Relaxed structures: FeCo8S8

One point defect at a time was put into FeCo8S8: S vacancy (5-fold site); Co-on-S antisite (5-fold site); Co vacancy. The perfect cell has 34 atoms. Its lattice was held, and the atoms relaxed.

FeCo8S8 (Fm-3m), relaxed in PBEsol:
{"group": "Fm-3m", "cell": {"a": 9.61}, "sites": [["Co", "32f", 0.1261, 0.1261, 0.3739], ["Fe", "4a", 0, 0, 0], ["S", "8c", 0.25, 0.25, 0.25], ["S", "24e", 0, 0, 0.2343]]}

FeCo8S8 (Fm-3m), relaxed in r2SCAN:
{"group": "Fm-3m", "cell": {"a": 9.686}, "sites": [["Co", "32f", 0.1259, 0.1259, 0.3741], ["Fe", "4a", 0, 0, 0], ["S", "8c", 0.25, 0.25, 0.25], ["S", "24e", 0, 0, 0.2356]]}

A neutral S vacancy (5-fold site) in FeCo8S8 (Fm-3m), 34-atom cell, spin-polarized, relaxed in PBEsol:
{"group": "P4mm", "cell": {"a": 6.795, "c": 9.61}, "sites": [["Co", "4e", 0, 0.2491, 0.6248], ["Co", "4e", 0, 0.2535, 0.3744], ["Co", "4f", 0.2457, 0.5, 0.873], ["Co", "4f", 0.2489, 0.5, 0.1254], ["Fe", "1a", 0, 0, 0.014], ["Fe", "1b", 0.5, 0.5, 0.501], ["S", "1a", 0, 0, 0.2366], ["S", "1b", 0.5, 0.5, 0.2655], ["S", "1b", 0.5, 0.5, 0.735], ["S", "2c", 0, 0.5, 0.2487], ["S", "2c", 0, 0.5, 0.7451], ["S", "4d", 0.2331, 0.2331, 0.0012], ["S", "4d", 0.2656, 0.2656, 0.4998]]}

A neutral Co-on-S antisite (5-fold site) in FeCo8S8 (Fm-3m), 34-atom cell, spin-polarized, relaxed in PBEsol:
{"group": "P4mm", "cell": {"a": 6.795, "c": 9.61}, "sites": [["Co", "1a", 0, 0, 0.7775], ["Co", "4e", 0, 0.253, 0.3736], ["Co", "4e", 0, 0.2544, 0.6235], ["Co", "4f", 0.2484, 0.5, 0.1253], ["Co", "4f", 0.2485, 0.5, 0.8745], ["Fe", "1a", 0, 0, 0.0117], ["Fe", "1b", 0.5, 0.5, 0.4987], ["S", "1a", 0, 0, 0.2375], ["S", "1b", 0.5, 0.5, 0.2643], ["S", "1b", 0.5, 0.5, 0.7341], ["S", "2c", 0, 0.5, 0.2485], ["S", "2c", 0, 0.5, 0.7507], ["S", "4d", 0.2329, 0.2329, 0.0001], ["S", "4d", 0.2668, 0.2668, 0.4976]]}

A neutral Co-on-S antisite (5-fold site) in FeCo8S8 (Fm-3m), 34-atom cell, spin-polarized, relaxed in r2SCAN (doubtful):
{"group": "P4mm", "cell": {"a": 6.849, "c": 9.686}, "sites": [["Co", "1a", 0, 0, 0.7767], ["Co", "4e", 0, 0.2508, 0.3729], ["Co", "4e", 0, 0.2517, 0.622], ["Co", "4f", 0.2497, 0.5, 0.126], ["Co", "4f", 0.2504, 0.5, 0.877], ["Fe", "1a", 0, 0, 0.0137], ["Fe", "1b", 0.5, 0.5, 0.4955], ["S", "1a", 0, 0, 0.2367], ["S", "1b", 0.5, 0.5, 0.2639], ["S", "1b", 0.5, 0.5, 0.7356], ["S", "2c", 0, 0.5, 0.2497], ["S", "2c", 0, 0.5, 0.7523], ["S", "4d", 0.2328, 0.2328, 0.0016], ["S", "4d", 0.2677, 0.2677, 0.4941]]}

A neutral Co vacancy in FeCo8S8 (Fm-3m), 34-atom cell, relaxed in PBEsol:
33
Lattice="0 -4.805 -4.805 0 -4.805 4.805 -9.6099 0 0" pbc="T T T"
Fe -9.607 -4.8 -4.8
S -7.372 -4.781 -4.781
S -2.27 -4.803 -4.803
Co -6.037 -3.584 -3.584
Co -3.616 -3.596 -3.596
S -9.606 -4.803 -2.545
S -2.362 -7.196 -2.391
S -7.241 -2.41 -2.41
S -2.466 -2.377 -2.377
S -4.809 -4.815 -2.267
Co -8.362 -6.034 -1.229
Co -1.183 -5.999 -1.194
Co -8.401 -3.595 -1.207
Co -1.229 -3.57 -1.222
Co -3.702 -1.191 -1.191
S -9.606 -7.35 0.002
S -4.809 -7.072 -0.01
S -7.054 -4.812 -0.007
Fe -4.797 -4.801 0.004
S -2.539 -4.803 0.002
S -4.777 -2.566 0.032
S -0.002 -2.251 0.001
Co -6.002 -1.205 1.128
Co -8.401 -6.012 1.21
Co -1.229 -6.027 1.235
Co -8.384 -3.598 1.207
Co -1.197 -3.596 1.209
Co -3.581 -1.225 1.222
S -4.777 -4.773 2.239
S -7.153 -2.423 2.382
S -0.002 -4.804 2.554
Co -6.002 -3.677 3.6
Co -3.581 -3.583 3.58

A neutral Co vacancy in FeCo8S8 (Fm-3m), 34-atom cell, relaxed in r2SCAN:
33
Lattice="0 -4.8431 -4.8431 0 -4.8431 4.8431 -9.6861 0 0" pbc="T T T"
Fe -9.68 -4.836 -4.836
S -7.416 -4.816 -4.816
S -2.299 -4.838 -4.838
Co -3.61 -6.072 -3.611
Co -6.085 -3.617 -3.617
Co -3.655 -3.627 -3.627
S -9.684 -4.842 -2.552
S -2.38 -7.254 -2.411
S -7.311 -2.441 -2.441
S -2.485 -2.402 -2.402
S -4.847 -4.85 -2.292
Co -3.61 -8.454 -1.229
Co -8.432 -6.081 -1.238
Co -1.193 -6.046 -1.203
Co -8.473 -3.629 -1.219
Co -1.239 -3.6 -1.228
Co -3.724 -1.198 -1.198
S -9.684 -7.395 0.001
S -4.847 -7.135 -0.007
S -7.12 -4.851 -0.008
Fe -4.832 -4.835 0.008
S -2.546 -4.84 0.004
S -4.807 -2.571 0.038
S -0.001 -2.281 0
Co -6.045 -1.213 1.141
Co -8.473 -6.062 1.215
Co -1.239 -6.071 1.243
Co -8.453 -3.634 1.209
Co -1.202 -3.625 1.218
S -4.807 -4.805 2.272
S -7.217 -2.447 2.396
S -0.001 -4.843 2.562
Co -6.045 -3.702 3.63
